Relaxed structures: In2AsSb

In In2AsSb, every In atom was replaced by Al or Ga. Each began in the structure of In2AsSb, and the atoms and the lattice relaxed within its symmetry.

In2AsSb (P4/nmm), relaxed in rMS-RPBEl (VASP):
{"group": "P4/nmm", "origin": 2, "cell": {"a": 5.784, "c": 6.342}, "sites": [["As", "2c", 0.25, 0.25, 0.5643], ["In", "2a", 0.25, 0.75, 0], ["In", "2b", 0.25, 0.75, 0.5], ["Sb", "2c", 0.25, 0.25, 0.1436]]}

In2AsSb (P4/nmm), relaxed in AM05 (SIESTA):
{"group": "P4/nmm", "origin": 2, "cell": {"a": 5.754, "c": 6.234}, "sites": [["As", "2c", 0.25, 0.25, 0.5761], ["In", "2a", 0.25, 0.75, 0], ["In", "2b", 0.25, 0.75, 0.5], ["Sb", "2c", 0.25, 0.25, 0.1419]]}

Al2AsSb (P4/nmm), unstable to distortion according to a learned potential, relaxed in PBEsol (VASP):
{"group": "P4/nmm", "origin": 2, "cell": {"a": 5.213, "c": 6.009}, "sites": [["Al", "2a", 0.25, 0.75, 0], ["Al", "2b", 0.25, 0.75, 0.5], ["As", "2c", 0.25, 0.25, 0.6284], ["Sb", "2c", 0.25, 0.25, 0.1504]]}

Al2AsSb (P4/nmm), unstable to distortion according to a learned potential, relaxed in rMS-RPBEl (VASP):
{"group": "P4/nmm", "origin": 2, "cell": {"a": 5.222, "c": 6.058}, "sites": [["Al", "2a", 0.25, 0.75, 0], ["Al", "2b", 0.25, 0.75, 0.5], ["As", "2c", 0.25, 0.25, 0.6316], ["Sb", "2c", 0.25, 0.25, 0.1537]]}

Al2AsSb (P4/nmm), unstable to distortion according to a learned potential, relaxed in AM05 (SIESTA):
{"group": "P4/nmm", "origin": 2, "cell": {"a": 5.228, "c": 5.98}, "sites": [["Al", "2a", 0.25, 0.75, 0], ["Al", "2b", 0.25, 0.75, 0.5], ["As", "2c", 0.25, 0.25, 0.6277], ["Sb", "2c", 0.25, 0.25, 0.149]]}

Ga2AsSb (P4/nmm), relaxed in r2SCAN (VASP):
{"group": "P4/nmm", "origin": 2, "cell": {"a": 5.383, "c": 6.041}, "sites": [["As", "2c", 0.25, 0.25, 0.5691], ["Ga", "2a", 0.25, 0.75, 0], ["Ga", "2b", 0.25, 0.75, 0.5], ["Sb", "2c", 0.25, 0.25, 0.1303]]}

Ga2AsSb (P4/nmm), relaxed in PBEsol (VASP):
{"group": "P4/nmm", "origin": 2, "cell": {"a": 5.334, "c": 5.902}, "sites": [["As", "2c", 0.25, 0.25, 0.5931], ["Ga", "2a", 0.25, 0.75, 0], ["Ga", "2b", 0.25, 0.75, 0.5], ["Sb", "2c", 0.25, 0.25, 0.1348]]}

Ga2AsSb (P4/nmm), relaxed in rMS-RPBEl (VASP):
{"group": "P4/nmm", "origin": 2, "cell": {"a": 5.362, "c": 5.925}, "sites": [["As", "2c", 0.25, 0.25, 0.5938], ["Ga", "2a", 0.25, 0.75, 0], ["Ga", "2b", 0.25, 0.75, 0.5], ["Sb", "2c", 0.25, 0.25, 0.1354]]}

Ga2AsSb (P4/nmm), relaxed in AM05 (SIESTA):
{"group": "P4/nmm", "origin": 2, "cell": {"a": 5.363, "c": 5.921}, "sites": [["As", "2c", 0.25, 0.25, 0.5984], ["Ga", "2a", 0.25, 0.75, 0], ["Ga", "2b", 0.25, 0.75, 0.5], ["Sb", "2c", 0.25, 0.25, 0.1367]]}

Ga2AsSb (P4/nmm), held on the lattice of In2AsSb, relaxed in r2SCAN (VASP):
{"group": "P4/nmm", "origin": 2, "cell": {"a": 5.785, "c": 6.398}, "sites": [["As", "2c", 0.25, 0.25, 0.5341], ["Ga", "2a", 0.25, 0.75, 0], ["Ga", "2b", 0.25, 0.75, 0.5], ["Sb", "2c", 0.25, 0.25, 0.1247]]}

Ga2AsSb (P4/nmm), held on the lattice of In2AsSb, relaxed in PBEsol (VASP):
{"group": "P4/nmm", "origin": 2, "cell": {"a": 5.726, "c": 6.209}, "sites": [["As", "2c", 0.25, 0.25, 0.5545], ["Ga", "2a", 0.25, 0.75, 0], ["Ga", "2b", 0.25, 0.75, 0.5], ["Sb", "2c", 0.25, 0.25, 0.1274]]}

Ga2AsSb (P4/nmm), held on the lattice of In2AsSb, relaxed in rMS-RPBEl (VASP):
{"group": "P4/nmm", "origin": 2, "cell": {"a": 5.785, "c": 6.341}, "sites": [["As", "2c", 0.25, 0.25, 0.5461], ["Ga", "2a", 0.25, 0.75, 0], ["Ga", "2b", 0.25, 0.75, 0.5], ["Sb", "2c", 0.25, 0.25, 0.13]]}

Ga2AsSb (P4/nmm), held on the lattice of In2AsSb, relaxed in AM05 (SIESTA):
{"group": "P4/nmm", "origin": 2, "cell": {"a": 5.754, "c": 6.234}, "sites": [["As", "2c", 0.25, 0.25, 0.5571], ["Ga", "2a", 0.25, 0.75, 0], ["Ga", "2b", 0.25, 0.75, 0.5], ["Sb", "2c", 0.25, 0.25, 0.1288]]}
